Magnetic moments of V4Zn2O9 (P1)

The starting structure is that of Mn2Zn2Nb2O9 (P3c1), with Mn replaced by V, and Nb replaced by V.

Method
VASP relaxed the atoms and the lattice in PBE+U, with PBE PAW potentials (O, V_pv, Zn), a 520 eV cutoff, Gaussian smearing of 0.05 eV, U = 3.25 eV on V d and 5×5×2 k-points along the computed cell's own vectors. r2SCAN was run once at that geometry, with no U, from the same starting spins. The spins are collinear and spin–orbit coupling is left out, so no moment has an orbital part. An atom's moment is the part within a sphere round it, so the atoms' moments needn't add up to the cell's. In a test, such moments on V to Ni lay typically 0.2 to 0.4 μB from measured ordered moments. In a test, a search of spin orders like the one below ended with antiparallel spins for three in four known antiferromagnets, and with parallel ones for seven in eight ferromagnets.

Computing times, on virtual CPUs of a shared Intel Xeon server
Method | k-points | Work | Runs | Total CPU time
PBE+U (VASP) | 5×5×2 | 1 cell of 30 atoms, relaxed | 24 | 59 h
r2SCAN (VASP) | 5×5×2 | 1 cell of 30 atoms, fixed geometry | 1 | 4.6 h
A total includes any relaxation, mostly from another method's geometry, and further runs for band edges, spin states, other properties or references, whose cells and meshes can differ.

The PBE+U formation energy is against the pure elements, each relaxed by the same method but with no U on V. It includes the fitted corrections of Wang et al. (2021) that the Materials Project uses: −0.687 eV for each O and −1.700 eV for each V. In a test on known compounds, such values lay typically 0.05 eV per atom from measured enthalpies, and over 0.18 in one case of ten. It doesn't show whether the crystal is stable against other compounds.

Results
Property | Method and value
Net spin moment of the 30-atom cell | PBE+U gives 12.00 μB, r2SCAN gives 12.00 μB
Formation energy | PBE+U gives −2.266 eV/atom
Volume | PBE+U gives 10.66 Å³ per atom

In PBE+U the state given has parallel spins, and a gap at the computed k-points. Its spins started with sizes of 3 μB on V. The crystal was first relaxed from a start with parallel spins, and two other patterns of signs were then tried at that geometry. The first state was taken further. The nearest other had antiparallel spins that cancel, and lay 119 meV per atom of V above it. An order that wasn't tried may lie lower. While the symmetry was kept, the lowest of these states had partly filled d levels and no gap. So it was relaxed again with no symmetry, which lets the d orbitals fill otherwise. That lowered it by 29 meV per atom, and gave the structure and values here. The orders weren't compared again. Any distortions of under 0.02 Å were then averaged out. The crystal started in the space group P3c1 and ended in P1. That change may belong to this one state at 0 K, and need not be seen in a sample.

Structure
The crystal is triclinic (P1). Its 30-atom cell in extended XYZ format, in Å:
30
Lattice="5.1853 0.0475 -0.0211 -2.5515 4.4226 -0.0148 -0.0572 -0.0795 13.8749" pbc="T T T"
O -0.797 1.288 8.113
O 0.694 1.689 10.5
O 3.438 2.841 5.817
O 0.958 4.394 5.837
O -0.94 4.376 7.931
O -0.707 1.626 3.492
O 1.756 -0.045 12.804
O 1.839 2.996 8.027
O 3.422 0.17 1.093
O 0.848 1.487 5.87
O 4.184 1.513 12.763
O 3.356 3.091 1.145
O -1.497 2.938 10.434
O 0.709 4.203 10.432
O 1.48 2.928 3.48
O 0.868 1.427 1.079
O -0.694 4.155 3.579
O 1.715 2.799 12.823
V 2.606 1.54 0.17
V 2.632 1.42 7.073
V 5.087 0.021 13.752
V 2.566 4.369 6.854
V 0 2.931 8.985
V 0.009 2.943 2.048
V -0.081 2.963 11.842
V 0.041 2.819 4.911
Zn 5.096 0.046 9.83
Zn 2.636 1.462 4.025
Zn 2.566 1.515 11.034
Zn 2.657 4.368 2.887

Spin moments in μB, in the same order of atoms:
PBE+U: −0.03 −0.04 −0.03 −0.06 −0.05 −0.02 −0.06 −0.04 −0.07 −0.07 −0.02 −0.02 −0.02 −0.02 −0.02 −0.05 −0.03 −0.04 1.15 1.84 1.87 1.18 1.88 1.88 1.14 1.14 0.00 0.01 0.01 0.00
r2SCAN: −0.05 −0.04 −0.04 −0.07 −0.06 −0.02 −0.08 −0.05 −0.09 −0.09 −0.04 −0.03 −0.02 −0.02 −0.02 −0.06 −0.03 −0.05 1.30 1.69 1.73 1.34 1.73 1.75 1.26 1.24 0.00 0.01 0.01 0.01